Relaxed structures: MoCoCu2

A uniaxial stress strained MoCoCu2 along [100]. Positive strain is tensile. Indices refer to the conventional cell of the ordered crystal (Amm2). On the hexagonal axes of the simpler crystal in which Co and Mo aren't told apart, [100] is of the type <0001>. The atoms and the rest of the lattice relaxed, so that the only stress is the imposed one.

MoCoCu2 (Amm2), +1% uniaxial strain along [100], spin-polarized, relaxed in PBE (VASP):
{"group": "Amm2", "cell": {"a": 4.337, "b": 5.13, "c": 9.119}, "sites": [["Co", "2a", 0, 0, 0.4571], ["Co", "2b", 0.5, 0, 0.2891], ["Cu", "2a", 0, 0, 0.9517], ["Cu", "2b", 0.5, 0, 0.7942], ["Cu", "4d", 0, 0.2448, 0.2113], ["Mo", "4e", 0.5, 0.2439, 0.5427]]}

MoCoCu2 (Amm2), +2% uniaxial strain along [100], spin-polarized, relaxed in PBE (VASP):
{"group": "Amm2", "cell": {"a": 4.38, "b": 5.123, "c": 9.09}, "sites": [["Co", "2a", 0, 0, 0.4574], ["Co", "2b", 0.5, 0, 0.2892], ["Cu", "2a", 0, 0, 0.9524], ["Cu", "2b", 0.5, 0, 0.7942], ["Cu", "4d", 0, 0.2447, 0.211], ["Mo", "4e", 0.5, 0.2437, 0.5425]]}

MoCoCu2 (Amm2), +3% uniaxial strain along [100], spin-polarized, relaxed in PBE (VASP):
{"group": "Amm2", "cell": {"a": 4.423, "b": 5.117, "c": 9.064}, "sites": [["Co", "2a", 0, 0, 0.4577], ["Co", "2b", 0.5, 0, 0.2893], ["Cu", "2a", 0, 0, 0.9531], ["Cu", "2b", 0.5, 0, 0.7941], ["Cu", "4d", 0, 0.2447, 0.2107], ["Mo", "4e", 0.5, 0.2435, 0.5422]]}

MoCoCu2 (Amm2), +3% uniaxial strain along [100], other dimensions held, spin-polarized, relaxed in PBE (VASP):
{"group": "Amm2", "cell": {"a": 4.423, "b": 5.137, "c": 9.153}, "sites": [["Co", "2a", 0, 0, 0.4574], ["Co", "2b", 0.5, 0, 0.2892], ["Cu", "2a", 0, 0, 0.9527], ["Cu", "2b", 0.5, 0, 0.7944], ["Cu", "4d", 0, 0.2446, 0.2105], ["Mo", "4e", 0.5, 0.2434, 0.5426]]}
